Relaxed structures: CuCNS

In CuCNS, a fraction x of the S atoms was replaced by Se. Every composition used one cell of 16 atoms with 4 of these sites, and the atoms and the lattice relaxed.

Cu4C4N4SeS3 (R3m), relaxed in PBEsol:
{"group": "R3m", "cell": {"a": 7.626, "c": 16.39}, "sites": [["C", "3a", 0, 0, 0.6831], ["C", "9b", 0.1691, 0.3383, 0.0206], ["Cu", "3a", 0, 0, 0.4981], ["Cu", "9b", 0.1765, 0.353, 0.8354], ["N", "3a", 0, 0, 0.6118], ["N", "9b", 0.1723, 0.3445, 0.9491], ["S", "9b", 0.1675, 0.3351, 0.1223], ["Se", "3a", 0, 0, 0.794]]}

Cu4C4N4SeS3 (R3m), relaxed in r2SCAN:
{"group": "R3m", "cell": {"a": 7.689, "c": 16.471}, "sites": [["C", "3a", 0, 0, 0.1831], ["C", "9b", 0.1692, 0.3384, 0.5205], ["Cu", "3a", 0, 0, 0.9982], ["Cu", "9b", 0.1765, 0.353, 0.3354], ["N", "3a", 0, 0, 0.1125], ["N", "9b", 0.1723, 0.3446, 0.4499], ["S", "9b", 0.1675, 0.335, 0.6215], ["Se", "3a", 0, 0, 0.2933]]}

Cu2C2N2SeS (Pm), relaxed in HSE06:
{"group": "Pm", "cell": {"a": 5.995, "b": 3.997, "c": 6.933, "beta": 112.54}, "sites": [["C", "1a", 0.5635, 0, 0.192], ["C", "1b", 0.5504, 0.5, 0.6796], ["Cu", "1a", 0.0059, 0, 0.018], ["Cu", "1b", 0.9941, 0.5, 0.4819], ["N", "1a", 0.3547, 0, 0.1274], ["N", "1b", 0.342, 0.5, 0.6045], ["S", "1a", 0.8645, 0, 0.2895], ["Se", "1b", 0.8786, 0.5, 0.7916]]}

Cu2C2N2SeS (Pm), relaxed in r2SCAN:
{"group": "Pm", "cell": {"a": 5.959, "b": 3.898, "c": 6.764, "beta": 112.03}, "sites": [["C", "1a", 0.5623, 0, 0.1927], ["C", "1b", 0.5497, 0.5, 0.6785], ["Cu", "1a", 0.0102, 0, 0.0228], ["Cu", "1b", 0.9983, 0.5, 0.4795], ["N", "1a", 0.3515, 0, 0.1282], ["N", "1b", 0.3394, 0.5, 0.6017], ["S", "1a", 0.8637, 0, 0.2899], ["Se", "1b", 0.8787, 0.5, 0.7913]]}

Cu4C4N4Se3S (R3m), relaxed in PBEsol:
{"group": "R3m", "cell": {"a": 7.854, "c": 16.6}, "sites": [["C", "3a", 0, 0, 0.1878], ["C", "9b", 0.0042, 0.5021, 0.1834], ["Cu", "3a", 0, 0, 0.005], ["Cu", "9b", 0.0192, 0.5096, 0.0007], ["N", "3a", 0, 0, 0.1172], ["N", "9b", 0.0104, 0.5052, 0.113], ["S", "3a", 0, 0, 0.2885], ["Se", "9b", 0.002, 0.501, 0.2932]]}

Cu4C4N4Se3S (R3m), relaxed in r2SCAN:
{"group": "R3m", "cell": {"a": 7.917, "c": 16.679}, "sites": [["C", "3a", 0, 0, 0.6877], ["C", "9b", 0.0048, 0.5024, 0.6834], ["Cu", "3a", 0, 0, 0.5049], ["Cu", "9b", 0.0196, 0.5098, 0.5007], ["N", "3a", 0, 0, 0.6178], ["N", "9b", 0.0109, 0.5055, 0.6137], ["S", "3a", 0, 0, 0.7876], ["Se", "9b", 0.002, 0.501, 0.7925]]}

CuCNSe (R3m), relaxed in HSE06:
{"group": "R3m", "cell": {"a": 4.11, "c": 16.823}, "sites": [["C", "3a", 0, 0, 0.816], ["Cu", "3a", 0, 0, 0.9994], ["N", "3a", 0, 0, 0.8846], ["Se", "3a", 0, 0, 0.7077]]}
